Relaxed structures: La2Ir4InGa3

The amount of Ru in La2Ir4InGa3 was varied, by putting it in place of one Ir atom (site 1 of 3) in cells of 50, 20 and 10 atoms. In each cell the atoms and the lattice relaxed.

La2Ir4InGa3 (P-4m2), relaxed in WC (Quantum ESPRESSO):
{"group": "P-4m2", "cell": {"a": 4.289, "c": 10.523}, "sites": [["Ga", "1d", 0, 0, 0.5], ["Ga", "2g", 0, 0.5, 0.8797], ["In", "1c", 0.5, 0.5, 0.5], ["Ir", "1a", 0, 0, 0], ["Ir", "1b", 0.5, 0.5, 0], ["Ir", "2g", 0, 0.5, 0.6446], ["La", "2g", 0, 0.5, 0.2334]]}

La2Ir4InGa3 (P-4m2), relaxed in SCAN (VASP):
{"group": "P-4m2", "cell": {"a": 4.282, "c": 10.456}, "sites": [["Ga", "1d", 0, 0, 0.5], ["Ga", "2g", 0, 0.5, 0.8804], ["In", "1c", 0.5, 0.5, 0.5], ["Ir", "1a", 0, 0, 0], ["Ir", "1b", 0.5, 0.5, 0], ["Ir", "2g", 0, 0.5, 0.6437], ["La", "2g", 0, 0.5, 0.2329]]}

La2Ir4InGa3 (P-4m2), relaxed in HSE12s (our DFT code):
{"group": "P-4m2", "cell": {"a": 4.328, "c": 10.426}, "sites": [["Ga", "1d", 0, 0, 0.5], ["Ga", "2g", 0, 0.5, 0.8819], ["In", "1c", 0.5, 0.5, 0.5], ["Ir", "1a", 0, 0, 0], ["Ir", "1b", 0.5, 0.5, 0], ["Ir", "2g", 0, 0.5, 0.6432], ["La", "2g", 0, 0.5, 0.2324]]}

La2Ir4InGa3 (P-4m2), relaxed in BLYP (SIESTA):
{"group": "P-4m2", "cell": {"a": 4.449, "c": 10.732}, "sites": [["Ga", "1d", 0, 0, 0.5], ["Ga", "2g", 0, 0.5, 0.8806], ["In", "1c", 0.5, 0.5, 0.5], ["Ir", "1a", 0, 0, 0], ["Ir", "1b", 0.5, 0.5, 0], ["Ir", "2g", 0, 0.5, 0.6449], ["La", "2g", 0, 0.5, 0.2305]]}

Ru substituting for Ir (site 1 of 3) in La2Ir4InGa3 (P-4m2), 5% Ru, relaxed in r2SCAN (our DFT code):
{"group": "P-4", "cell": {"a": 9.708, "c": 10.431}, "sites": [["Ga", "1b", 0, 0, 0.5], ["Ga", "2g", 0, 0.5, 0.8812], ["Ga", "4h", 0.0996, 0.1988, 0.1166], ["Ga", "4h", 0.1997, 0.3998, 0.5], ["Ga", "4h", 0.3002, 0.5994, 0.1191], ["In", "1d", 0.5, 0.5, 0.5], ["In", "4h", 0.0996, 0.7005, 0.4999], ["Ir", "1c", 0.5, 0.5, 0], ["Ir", "2g", 0, 0.5, 0.6426], ["Ir", "4h", 0.1002, 0.2, 0.3562], ["Ir", "4h", 0.1004, 0.6984, 0.0002], ["Ir", "4h", 0.2006, 0.3998, 0.9997], ["Ir", "4h", 0.2999, 0.6002, 0.3574], ["La", "2g", 0, 0.5, 0.2313], ["La", "4h", 0.0995, 0.1985, 0.7699], ["La", "4h", 0.2994, 0.6003, 0.7679], ["Ru", "1a", 0, 0, 0]]}

Ru substituting for Ir (site 1 of 3) in La2Ir4InGa3 (P-4m2), 5% Ru, relaxed in PBEsol (our DFT code):
{"group": "P-4", "cell": {"a": 9.606, "c": 10.434}, "sites": [["Ga", "1b", 0, 0, 0.5], ["Ga", "2g", 0, 0.5, 0.8799], ["Ga", "4h", 0.0996, 0.1988, 0.1178], ["Ga", "4h", 0.1998, 0.3997, 0.5002], ["Ga", "4h", 0.3002, 0.5994, 0.1203], ["In", "1d", 0.5, 0.5, 0.5], ["In", "4h", 0.0996, 0.7006, 0.4998], ["Ir", "1c", 0.5, 0.5, 0], ["Ir", "2g", 0, 0.5, 0.6435], ["Ir", "4h", 0.1003, 0.2001, 0.3552], ["Ir", "4h", 0.1004, 0.6984, 0.0001], ["Ir", "4h", 0.2006, 0.3998, 0.9997], ["Ir", "4h", 0.2997, 0.5999, 0.3564], ["La", "2g", 0, 0.5, 0.2315], ["La", "4h", 0.0994, 0.1985, 0.7698], ["La", "4h", 0.2994, 0.6004, 0.7677], ["Ru", "1a", 0, 0, 0]]}

Ru substituting for Ir (site 1 of 3) in La2Ir4InGa3 (P-4m2), 5% Ru, relaxed in HSE06 (our DFT code):
{"group": "P-4", "cell": {"a": 9.706, "c": 10.405}, "sites": [["Ga", "1b", 0, 0, 0.5], ["Ga", "2g", 0, 0.5, 0.8814], ["Ga", "4h", 0.0995, 0.1985, 0.1156], ["Ga", "4h", 0.1997, 0.3998, 0.4999], ["Ga", "4h", 0.3003, 0.5993, 0.1188], ["In", "1d", 0.5, 0.5, 0.5], ["In", "4h", 0.0995, 0.7007, 0.4999], ["Ir", "1c", 0.5, 0.5, 0], ["Ir", "2g", 0, 0.5, 0.6424], ["Ir", "4h", 0.1002, 0.2, 0.3559], ["Ir", "4h", 0.1006, 0.6979, 0.0002], ["Ir", "4h", 0.2007, 0.3997, 0.9996], ["Ir", "4h", 0.2999, 0.6003, 0.3576], ["La", "2g", 0, 0.5, 0.2304], ["La", "4h", 0.0994, 0.1982, 0.7709], ["La", "4h", 0.2992, 0.6003, 0.7687], ["Ru", "1a", 0, 0, 0]]}

Ru substituting for Ir (site 1 of 3) in La2Ir4InGa3 (P-4m2), 5% Ru, relaxed in HSE12s (our DFT code):
{"group": "P-4", "cell": {"a": 9.711, "c": 10.367}, "sites": [["Ga", "1b", 0, 0, 0.5], ["Ga", "2g", 0, 0.5, 0.8818], ["Ga", "4h", 0.0995, 0.1986, 0.1149], ["Ga", "4h", 0.1996, 0.3997, 0.4999], ["Ga", "4h", 0.3003, 0.5993, 0.1184], ["In", "1d", 0.5, 0.5, 0.5], ["In", "4h", 0.0994, 0.7008, 0.4999], ["Ir", "1c", 0.5, 0.5, 0], ["Ir", "2g", 0, 0.5, 0.6419], ["Ir", "4h", 0.1002, 0.1998, 0.3562], ["Ir", "4h", 0.1006, 0.6978, 0.0002], ["Ir", "4h", 0.2007, 0.3999, 0.9995], ["Ir", "4h", 0.2998, 0.6002, 0.3581], ["La", "2g", 0, 0.5, 0.2306], ["La", "4h", 0.0993, 0.198, 0.771], ["La", "4h", 0.2993, 0.6004, 0.7686], ["Ru", "1a", 0, 0, 0]]}

Ru substituting for Ir (site 1 of 3) in La2Ir4InGa3 (P-4m2), 12.5% Ru, relaxed in r2SCAN (our DFT code):
{"group": "I-42m", "cell": {"a": 6.161, "c": 20.743}, "sites": [["Ga", "4e", 0, 0, 0.2498], ["Ga", "8i", 0.2478, 0.2478, 0.9415], ["In", "4d", 0, 0.5, 0.25], ["Ir", "2b", 0, 0, 0.5], ["Ir", "4c", 0, 0.5, 0], ["Ir", "8i", 0.2491, 0.2491, 0.3213], ["La", "8i", 0.2493, 0.2493, 0.1147], ["Ru", "2a", 0, 0, 0]]}

Ru substituting for Ir (site 1 of 3) in La2Ir4InGa3 (P-4m2), 12.5% Ru, relaxed in PBEsol (our DFT code):
{"group": "I-42m", "cell": {"a": 6.082, "c": 20.819}, "sites": [["Ga", "4e", 0, 0, 0.2496], ["Ga", "8i", 0.2479, 0.2479, 0.9407], ["In", "4d", 0, 0.5, 0.25], ["Ir", "2b", 0, 0, 0.5], ["Ir", "4c", 0, 0.5, 0], ["Ir", "8i", 0.2489, 0.2489, 0.322], ["La", "8i", 0.2494, 0.2494, 0.1154], ["Ru", "2a", 0, 0, 0]]}

Ru substituting for Ir (site 1 of 3) in La2Ir4InGa3 (P-4m2), 12.5% Ru, relaxed in HSE06 (our DFT code):
{"group": "I-42m", "cell": {"a": 6.176, "c": 20.606}, "sites": [["Ga", "4e", 0, 0, 0.2497], ["Ga", "8i", 0.2473, 0.2473, 0.9418], ["In", "4d", 0, 0.5, 0.25], ["Ir", "2b", 0, 0, 0.5], ["Ir", "4c", 0, 0.5, 0], ["Ir", "8i", 0.2489, 0.2489, 0.3209], ["La", "8i", 0.2489, 0.2489, 0.1138], ["Ru", "2a", 0, 0, 0]]}

Ru substituting for Ir (site 1 of 3) in La2Ir4InGa3 (P-4m2), 12.5% Ru, relaxed in HSE12s (our DFT code):
{"group": "I-42m", "cell": {"a": 6.179, "c": 20.529}, "sites": [["Ga", "4e", 0, 0, 0.2499], ["Ga", "8i", 0.2473, 0.2473, 0.9421], ["In", "4d", 0, 0.5, 0.25], ["Ir", "2b", 0, 0, 0.5], ["Ir", "4c", 0, 0.5, 0], ["Ir", "8i", 0.2492, 0.2492, 0.3207], ["La", "8i", 0.2489, 0.2489, 0.1138], ["Ru", "2a", 0, 0, 0]]}

Ru substituting for Ir (site 1 of 3) in La2Ir4InGa3 (P-4m2), 25% Ru, relaxed in r2SCAN (our DFT code):
10
Lattice="4.3868 0 0 0 4.3868 0 0 0 10.2479" pbc="T T T"
Ru 0 0 0
Ir 2.193 2.193 0
Ga 2.193 0 1.182
La 0 2.193 2.314
Ir 2.193 0 3.677
Ga 0 0 5.124
In 2.193 2.193 5.124
Ir 0 2.193 6.571
La 2.193 0 7.934
Ga 0 2.193 9.066

Ru substituting for Ir (site 1 of 3) in La2Ir4InGa3 (P-4m2), 25% Ru, relaxed in PBEsol (our DFT code):
10
Lattice="4.3324 0 0 0 4.3324 0 0 0 10.2758" pbc="T T T"
Ru 0 0 0
Ir 2.166 2.166 0
Ga 2.166 0 1.202
La 0 2.166 2.337
Ir 2.166 0 3.672
Ga 0 0 5.138
In 2.166 2.166 5.138
Ir 0 2.166 6.604
La 2.166 0 7.939
Ga 0 2.166 9.074

Ru substituting for Ir (site 1 of 3) in La2Ir4InGa3 (P-4m2), 25% Ru, relaxed in WC (Quantum ESPRESSO):
10
Lattice="4.3391 0 0 0 4.3391 0 0 0 10.3113" pbc="T T T"
Ru 0 0 0
Ir 2.17 2.17 0
Ga 2.17 0 1.209
La 0 2.17 2.35
Ir 2.17 0 3.685
Ga 0 0 5.156
In 2.17 2.17 5.156
Ir 0 2.17 6.627
La 2.17 0 7.961
Ga 0 2.17 9.102

Ru substituting for Ir (site 1 of 3) in La2Ir4InGa3 (P-4m2), 25% Ru, relaxed in SCAN (VASP):
10
Lattice="4.3389 0 0 0 4.3389 0 0 0 10.241" pbc="T T T"
Ru 0 0 0
Ir 2.169 2.169 0
Ga 2.169 0 1.188
La 0 2.169 2.329
Ir 2.169 0 3.669
Ga 0 0 5.12
In 2.169 2.169 5.12
Ir 0 2.169 6.572
La 2.169 0 7.912
Ga 0 2.169 9.053

Ru substituting for Ir (site 1 of 3) in La2Ir4InGa3 (P-4m2), 25% Ru, relaxed in HSE06 (our DFT code):
10
Lattice="4.4007 0 0 0 4.4007 0 0 0 10.1686" pbc="T T T"
Ru 0 0 0
Ir 2.2 2.2 0
Ga 2.2 0 1.159
La 0 2.2 2.272
Ir 2.2 0 3.657
Ga 0 0 5.084
In 2.2 2.2 5.084
Ir 0 2.2 6.512
La 2.2 0 7.896
Ga 0 2.2 9.009

Ru substituting for Ir (site 1 of 3) in La2Ir4InGa3 (P-4m2), 25% Ru, relaxed in HSE12s (our DFT code):
10
Lattice="4.4019 0 0 0 4.4019 0 0 0 10.134" pbc="T T T"
Ru 0 0 0
Ir 2.201 2.201 0
Ga 2.201 0 1.149
La 0 2.201 2.266
Ir 2.201 0 3.647
Ga 0 0 5.067
In 2.201 2.201 5.067
Ir 0 2.201 6.487
La 2.201 0 7.868
Ga 0 2.201 8.985

Ru substituting for Ir (site 1 of 3) in La2Ir4InGa3 (P-4m2), 25% Ru, relaxed in BLYP (SIESTA):
10
Lattice="4.5118 0 0 0 4.5118 0 0 0 10.485" pbc="T T T"
Ru 0 0 0
Ir 2.256 2.256 0
Ga 2.256 0 1.216
La 0 2.256 2.337
Ir 2.256 0 3.752
Ga 0 0 5.242
In 2.256 2.256 5.242
Ir 0 2.256 6.733
La 2.256 0 8.148
Ga 0 2.256 9.269
